TlYbSe2 (P63/mmc)

TlYbSe2 was built from CsYbSe2 (P63/mmc) by replacing Cs by Tl.

Method
VASP relaxed the cell in HSE06, with PBE PAW potentials (Se, Yb_3, Tl_d), a 450 eV cutoff, Gaussian smearing of 0.02 eV, 25% exact exchange screened at 0.2 1/Å, and energies, forces and stresses corrected to twice the k-points along each axis by r2SCAN's change. A copy was also relaxed with r2SCAN (VASP).

Computing times, on virtual CPUs of a shared Intel Xeon server
Method | k-points | One run
HSE06 (VASP) | 4×4×1 | 9.8 min on 2 CPUs
r2SCAN (VASP) | 8×8×2 | 3.5 min on 1 CPU
LAK (VASP) | 8×8×2 | 11 min on 1 CPU
mTASK (VASP) | 8×8×2 | 2.8 min on 1 CPU
PBE0 (VASP) | 4×4×1 | 1.9 min on 4 CPUs
HSE06+BSE (VASP) | 7×7×2 | 13 min on 16 CPUs
One run is the wall time to compute the 8-atom cell from scratch, at fixed geometry with those k-points, plus any analysis of its bands, orbitals and charges, which differs between methods. Semilocal runs correct the energies, forces and stresses of HSE06 (VASP) for a coarse k-mesh, and a single run's time leaves them out. The time of a method with +BSE in its name includes its semilocal bands and screening, but not the run whose gap it borrows.

Spin-orbit coupling is left out of the properties listed below, though the crystal holds Tl. HSE06: The 4f electrons are frozen in the core as in Yb3+, so there are no 4f levels or moments. r2SCAN: The 4f electrons are frozen in the core as in Yb3+, so there are no 4f levels or moments. The HSE06 k-mesh is coarse, which can put its gap about 0.05 eV off.

Properties
Property | HSE06 | r2SCAN
Band gap (eV) | 1.50 | 1.25
Formation energy (eV/atom) | n/a | −1.601
Volume per atom (Å³) | 28.15 | 28.08

In HSE06 the valence edge is mainly Se p and Tl s. In ABINIT, PBEsol gives a band gap of 0.00 eV (while in VASP it gives 0.77 eV) and a formation energy of −1.107 eV/atom (while in VASP it gives −1.346 eV/atom). mTASK in the program VASP disagrees on the band gap, giving 2.41 eV. PBE0 typically makes a semiconductor's gap 0.5 eV too wide. The hybrid PBE0 in the program VASP disagrees on the band gap, giving 2.14 eV. Excitons were added by the Bethe-Salpeter equation (HSE06+BSE, in VASP), on r2SCAN bands moved rigidly to the gap of HSE06. The equation's k-mesh and limited bands can put its refractive index 5% off, or 10% near the absorption edge. HSE06's gap is often 1 to 3 eV too narrow in a wide-gap crystal, and about 1 eV in a thin film, which puts the excitons too low by as much, and an index up to 15% too high. In HSE06+BSE, the mean refractive index at 589 nm is 3.29.

Stability
At 0 K, PBEsol in the program VASP finds no imaginary vibration at the zone centre.

Structure
data_TlYbSe2
_symmetry_space_group_name_H-M 'P63/mmc'
_symmetry_Int_Tables_number 194
_cell_length_a 4.085
_cell_length_b 4.085
_cell_length_c 15.579
_cell_angle_alpha 90
_cell_angle_beta 90
_cell_angle_gamma 120
loop_
_atom_site_label
_atom_site_fract_x
_atom_site_fract_y
_atom_site_fract_z
Se1 0.6667 0.3333 0.0997
Tl1 0.3333 0.6667 0.25
Yb1 0 0 0